Relaxed structures: Sn2Si3Ge5

A uniaxial stress strained Sn2Si3Ge5 along [1-100]. Positive strain is tensile. The atoms and the rest of the lattice relaxed, so that the only stress is the imposed one.

Sn2Si3Ge5 (R3m), relaxed in PBE:
{"group": "R3m", "cell": {"a": 4.132, "c": 50.83}, "sites": [["Ge", "3a", 0, 0, 0.3563], ["Ge", "3a", 0, 0, 0.4051], ["Ge", "3a", 0, 0, 0.5441], ["Ge", "3a", 0, 0, 0.593], ["Ge", "3a", 0, 0, 0.7543], ["Si", "3a", 0, 0, 0.1494], ["Si", "3a", 0, 0, 0.196], ["Si", "3a", 0, 0, 0.8023], ["Sn", "3a", 0, 0, 0.0027], ["Sn", "3a", 0, 0, 0.9466]]}

Sn2Si3Ge5 (R3m), -1.5% uniaxial strain along [1-100], relaxed in PBE:
{"group": "Cm", "cell": {"a": 7.048, "b": 4.152, "c": 17.13, "beta": 97.62}, "sites": [["Ge", "2a", 0.0451, 0.5, 0.6322], ["Ge", "2a", 0.0917, 0.5, 0.7787], ["Ge", "2a", 0.255, 0.5, 0.2634], ["Ge", "2a", 0.3577, 0, 0.0694], ["Ge", "2a", 0.4041, 0, 0.2155], ["Si", "2a", 0.1499, 0, 0.4482], ["Si", "2a", 0.1956, 0, 0.5879], ["Si", "2a", 0.3016, 0.5, 0.4069], ["Sn", "2a", 0.0016, 0, 0.0079], ["Sn", "2a", 0.4477, 0.5, 0.84]]}

Sn2Si3Ge5 (R3m), -3% uniaxial strain along [1-100], relaxed in PBE:
{"group": "Cm", "cell": {"a": 6.941, "b": 4.176, "c": 17.145, "beta": 97.17}, "sites": [["Ge", "2a", 0.0462, 0.5, 0.6317], ["Ge", "2a", 0.0898, 0.5, 0.7779], ["Ge", "2a", 0.2558, 0.5, 0.264], ["Ge", "2a", 0.3595, 0, 0.0701], ["Ge", "2a", 0.403, 0, 0.2158], ["Si", "2a", 0.1507, 0, 0.4481], ["Si", "2a", 0.1949, 0, 0.5875], ["Si", "2a", 0.3008, 0.5, 0.4071], ["Sn", "2a", 0.0003, 0, 0.0076], ["Sn", "2a", 0.4489, 0.5, 0.8401]]}

Sn2Si3Ge5 (R3m), -4.5% uniaxial strain along [1-100], relaxed in PBE:
{"group": "Cm", "cell": {"a": 6.833, "b": 4.2, "c": 17.165, "beta": 96.7}, "sites": [["Ge", "2a", 0.0474, 0.5, 0.6313], ["Ge", "2a", 0.0881, 0.5, 0.7771], ["Ge", "2a", 0.2565, 0.5, 0.2645], ["Ge", "2a", 0.3614, 0, 0.0708], ["Ge", "2a", 0.4016, 0, 0.2161], ["Si", "2a", 0.1515, 0, 0.4481], ["Si", "2a", 0.1943, 0, 0.5871], ["Si", "2a", 0.2998, 0.5, 0.4073], ["Sn", "2a", 0.4503, 0.5, 0.8403], ["Sn", "2a", 0.499, 0.5, 0.0074]]}

Sn2Si3Ge5 (R3m), -4.5% uniaxial strain along [1-100], other dimensions held, relaxed in PBE:
{"group": "Cm", "cell": {"a": 6.833, "b": 4.132, "c": 17.098, "beta": 97.66}, "sites": [["Ge", "2a", 0.0997, 0.5, 0.784], ["Ge", "2a", 0.1413, 0.5, 0.9291], ["Ge", "2a", 0.2451, 0, 0.7355], ["Ge", "2a", 0.4092, 0, 0.223], ["Ge", "2a", 0.4512, 0, 0.3686], ["Si", "2a", 0.2002, 0, 0.5927], ["Si", "2a", 0.304, 0.5, 0.4129], ["Si", "2a", 0.3487, 0.5, 0.552], ["Sn", "2a", 0.0032, 0, 0.9929], ["Sn", "2a", 0.0474, 0, 0.1594]]}
